Monoclinic Co4Ni3Ag from first principles

The starting structure is that of Ni (Fm-3m), with 1/2 of the Ni replaced by Co and 1/8 of the Ni replaced by Ag in one ordered arrangement.

Method
VASP relaxed the cell in PBEsol, with PBE PAW potentials (Co, Ni, Ag), a 500 eV cutoff, Gaussian smearing of 0.1 eV. That geometry also served for r2SCAN (VASP) and OFR2 (VASP). A copy was also relaxed with the machine-learned potential MACE-MPA-0.

Computing times, on virtual CPUs of a shared AMD EPYC server
Method | k-points | One run
PBEsol (VASP) | 8×14×5 | not given
r2SCAN (VASP) | 8×14×5 | not given
OFR2 (VASP) | 8×14×5 | not given
MACE-MPA-0 | n/a | under 1 s on 1 CPU
PBEsol+DMFT (w2dynamics) | 14×8×4 | 18 min on 16 CPUs
One run is the wall time to compute the 8-atom cell from scratch, at fixed geometry with those k-points, plus any analysis of its bands, orbitals and charges, which differs between methods. DMFT's k-points and times are for primitive cells, which can have fewer atoms, and one run covers its bands and all the iterations of its loop.

OFR2 is an orbital-free form of r2SCAN, made for metals, which takes the density's Laplacian in place of the kinetic energy density. The density of states is a broadened average over interpolated bands, and can be 20% or more from the value at the Fermi level itself. The spins were started parallel, and another order may lie lower.

Structure
The crystal is monoclinic, P2/m (No. 10), with a = 4.388 Å, b = 2.508 Å, c = 8.283 Å, β = 100.4°. Its sites are Co 2n (0.233, 1/2, 0.755), 1b (0, 1/2, 0), 1c (0, 0, 1/2); Ni 2m (0.244, 0, 0.235), 1d (1/2, 0, 0); Ag 1h (1/2, 1/2, 1/2).

Properties
Property | Method and value
Formation energy (eV/atom) | PBEsol gives 0.170, MACE-MPA-0 gives 0.178
Spin moment per atom (μB) | PBEsol gives 1.07, r2SCAN gives 1.18, OFR2 gives 1.11
Volume per atom (Å³) | PBEsol gives 11.21, MACE-MPA-0 gives 11.88
Bulk modulus (GPa) | MACE-MPA-0 gives 190
Density of states at E_F (states/eV per atom) | PBEsol gives 1.09, r2SCAN gives 0.82, OFR2 gives 0.97

It has no band gap in PBEsol, and the states at the Fermi level are mainly Co d and Ni d. Dynamical mean-field theory (PBEsol+DMFT in w2dynamics; U = 7.3 eV and J = 0.88 eV on Co d; U = 8.5 eV and J = 0.93 eV on Ni d) describes the paramagnet at 600 K. Such results depend on U and J. The paramagnet is a metal whose quasiparticles are damped, so its mass enhancement is rough. It has a mass enhancement of 2.7 and unscreened d moments of up to 1.1 μB.

Stability
At 0 K, MACE-MPA-0 finds no imaginary vibration in a supercell of 64 atoms. In PBEsol it is unstable against its elements.